Relaxed structures: TiTaAl4

In TiTaAl4, one Ta atom in 6 was replaced by Sc, Nb or W. All runs used one cell of 36 atoms, in which the atoms and the lattice relaxed.

Sc substituting for Ta in TiTaAl4 (Amm2), 1 in 6, relaxed in PBE:
{"group": "Imm2", "cell": {"a": 8.033, "b": 11.829, "c": 12.274}, "sites": [["Al", "2a", 0, 0, 0.5027], ["Al", "2b", 0, 0.5, 0.001], ["Al", "4c", 0.2481, 0.5, 0.1706], ["Al", "4c", 0.249, 0.5, 0.503], ["Al", "4c", 0.2498, 0.5, 0.8249], ["Al", "4d", 0, 0.1675, 0.0023], ["Al", "4d", 0, 0.3338, 0.5012], ["Al", "8e", 0.2478, 0.3316, 0.3253], ["Al", "8e", 0.2492, 0.166, 0.1721], ["Al", "8e", 0.2492, 0.3333, 0.0015], ["Sc", "2a", 0, 0, 0.8422], ["Ta", "2b", 0, 0.5, 0.3457], ["Ta", "4d", 0, 0.1655, 0.3451], ["Ta", "4d", 0, 0.3329, 0.8447], ["Ti", "2a", 0, 0, 0.1547], ["Ti", "2b", 0, 0.5, 0.6565], ["Ti", "4d", 0, 0.1691, 0.6537], ["Ti", "4d", 0, 0.333, 0.1553]]}

Nb substituting for Ta in TiTaAl4 (Amm2), 1 in 6, relaxed in PBE:
{"group": "Imm2", "cell": {"a": 7.997, "b": 11.786, "c": 12.274}, "sites": [["Al", "2a", 0, 0, 0.4989], ["Al", "2b", 0, 0.5, 0.9989], ["Al", "4c", 0.249, 0, 0.328], ["Al", "4c", 0.2497, 0.5, 0.1751], ["Al", "4c", 0.2498, 0.5, 0.4978], ["Al", "4d", 0, 0.1667, 0.9981], ["Al", "4d", 0, 0.3336, 0.4989], ["Al", "8e", 0.2497, 0.1665, 0.1754], ["Al", "8e", 0.2499, 0.3333, 0.3278], ["Al", "8e", 0.25, 0.1668, 0.4985], ["Nb", "2a", 0, 0, 0.1525], ["Ta", "2b", 0, 0.5, 0.6552], ["Ta", "4d", 0, 0.1669, 0.6551], ["Ta", "4d", 0, 0.3326, 0.1548], ["Ti", "2a", 0, 0, 0.8447], ["Ti", "2b", 0, 0.5, 0.3449], ["Ti", "4d", 0, 0.1675, 0.3461], ["Ti", "4d", 0, 0.3335, 0.8451]]}

W substituting for Ta in TiTaAl4 (Amm2), 1 in 6, relaxed in PBE:
{"group": "Imm2", "cell": {"a": 7.982, "b": 11.771, "c": 12.24}, "sites": [["Al", "2a", 0, 0, 0.499], ["Al", "2b", 0, 0.5, 0.9982], ["Al", "4c", 0.2462, 0, 0.3266], ["Al", "4c", 0.2486, 0, 0.9996], ["Al", "4c", 0.2496, 0, 0.675], ["Al", "4d", 0, 0.1665, 0.999], ["Al", "4d", 0, 0.3337, 0.4994], ["Al", "8e", 0.2471, 0.1653, 0.1751], ["Al", "8e", 0.2497, 0.333, 0.328], ["Al", "8e", 0.2498, 0.1668, 0.4985], ["Ta", "2b", 0, 0.5, 0.6558], ["Ta", "4d", 0, 0.167, 0.6555], ["Ta", "4d", 0, 0.3337, 0.1552], ["Ti", "2a", 0, 0, 0.8446], ["Ti", "2b", 0, 0.5, 0.3455], ["Ti", "4d", 0, 0.1673, 0.3458], ["Ti", "4d", 0, 0.3344, 0.844], ["W", "2a", 0, 0, 0.15]]}
